Relaxed structures: Ge4SSeTe2

In Ge4SSeTe2, every Ge atom was replaced by Cd, Sn or Pb. Each began in the structure of Ge4SSeTe2, and the atoms and the lattice relaxed within its symmetry.

Sn4SSeTe2 (C2/m), held on the lattice of Ge4SSeTe2, relaxed in LDA (VASP):
{"group": "C2/m", "cell": {"a": 13.169, "b": 3.997, "c": 6.924, "beta": 100.11}, "sites": [["S", "2c", 0, 0, 0.5], ["Se", "2b", 0, 0.5, 0], ["Sn", "4i", 0.1105, 0.5, 0.3798], ["Sn", "4i", 0.1145, 0, 0.8619], ["Te", "4i", 0.2445, 0, 0.2488]]}
